Relaxed structures: BaSrMg2Si2

In BaSrMg2Si2, one Si atom in 16 (site 2 of 2) was replaced by P or Sb. All runs used one cell of 48 atoms, in which the atoms and the lattice relaxed.

P substituting for Si (site 2 of 2) in BaSrMg2Si2 (P4mm), 1 in 16, relaxed in r2SCAN (VASP):
{"group": "I4mm", "cell": {"a": 12.977, "c": 15.352}, "sites": [["Ba", "8d", 0, 0.2494, 0.7504], ["Ba", "8d", 0, 0.2506, 0.2492], ["Mg", "8c", 0.1254, 0.1254, 0.4217], ["Mg", "8c", 0.1255, 0.1255, 0.9232], ["Mg", "16e", 0.1251, 0.3748, 0.4215], ["P", "2a", 0, 0, 0.823], ["Si", "2a", 0, 0, 0.319], ["Si", "4b", 0, 0.5, 0.318], ["Si", "8c", 0.2487, 0.2487, 0.8181], ["Si", "8d", 0, 0.2482, 0.0253], ["Si", "8d", 0, 0.2499, 0.5274], ["Sr", "2a", 0, 0, 0.0914], ["Sr", "2a", 0, 0, 0.5861], ["Sr", "4b", 0, 0.5, 0.087], ["Sr", "8c", 0.2494, 0.2494, 0.5882]]}

P substituting for Si (site 2 of 2) in BaSrMg2Si2 (P4mm), 1 in 16, relaxed in PBEsol (VASP):
{"group": "I4mm", "cell": {"a": 12.844, "c": 15.215}, "sites": [["Ba", "8d", 0, 0.2492, 0.75], ["Ba", "8d", 0, 0.2505, 0.2489], ["Mg", "8c", 0.1253, 0.1253, 0.4218], ["Mg", "8c", 0.1253, 0.1253, 0.9226], ["Mg", "16e", 0.125, 0.3748, 0.4214], ["P", "2a", 0, 0, 0.8195], ["Si", "2a", 0, 0, 0.3166], ["Si", "4b", 0, 0.5, 0.3155], ["Si", "8c", 0.2489, 0.2489, 0.8158], ["Si", "8d", 0, 0.2482, 0.0271], ["Si", "8d", 0, 0.2499, 0.5293], ["Sr", "2a", 0, 0, 0.0925], ["Sr", "2a", 0, 0, 0.5886], ["Sr", "4b", 0, 0.5, 0.0885], ["Sr", "8c", 0.2495, 0.2495, 0.5895]]}

Sb substituting for Si (site 2 of 2) in BaSrMg2Si2 (P4mm), 1 in 16, relaxed in r2SCAN (VASP):
{"group": "I4mm", "cell": {"a": 13.054, "c": 15.397}, "sites": [["Ba", "8d", 0, 0.2494, 0.2499], ["Ba", "8d", 0, 0.2565, 0.7493], ["Mg", "8c", 0.1255, 0.1255, 0.4214], ["Mg", "8c", 0.1307, 0.1307, 0.9256], ["Mg", "16e", 0.1245, 0.3744, 0.422], ["Sb", "2a", 0, 0, 0.8122], ["Si", "2a", 0, 0, 0.3198], ["Si", "4b", 0, 0.5, 0.3194], ["Si", "8c", 0.2499, 0.2499, 0.3182], ["Si", "8d", 0, 0.2492, 0.0261], ["Si", "8d", 0, 0.2502, 0.5266], ["Sr", "2a", 0, 0, 0.0884], ["Sr", "2a", 0, 0, 0.5828], ["Sr", "4b", 0, 0.5, 0.0858], ["Sr", "8c", 0.2479, 0.2479, 0.5895]]}

Sb substituting for Si (site 2 of 2) in BaSrMg2Si2 (P4mm), 1 in 16, relaxed in PBEsol (VASP):
{"group": "I4mm", "cell": {"a": 12.92, "c": 15.262}, "sites": [["Ba", "8d", 0, 0.2495, 0.2497], ["Ba", "8d", 0, 0.2563, 0.7489], ["Mg", "8c", 0.1257, 0.1257, 0.4212], ["Mg", "8c", 0.1303, 0.1303, 0.9254], ["Mg", "16e", 0.1246, 0.3745, 0.4218], ["Sb", "2a", 0, 0, 0.8101], ["Si", "2a", 0, 0, 0.3175], ["Si", "4b", 0, 0.5, 0.3168], ["Si", "8c", 0.2499, 0.2499, 0.8157], ["Si", "8d", 0, 0.2494, 0.0282], ["Si", "8d", 0, 0.2502, 0.5282], ["Sr", "2a", 0, 0, 0.0899], ["Sr", "2a", 0, 0, 0.5834], ["Sr", "4b", 0, 0.5, 0.0874], ["Sr", "8c", 0.248, 0.248, 0.5907]]}
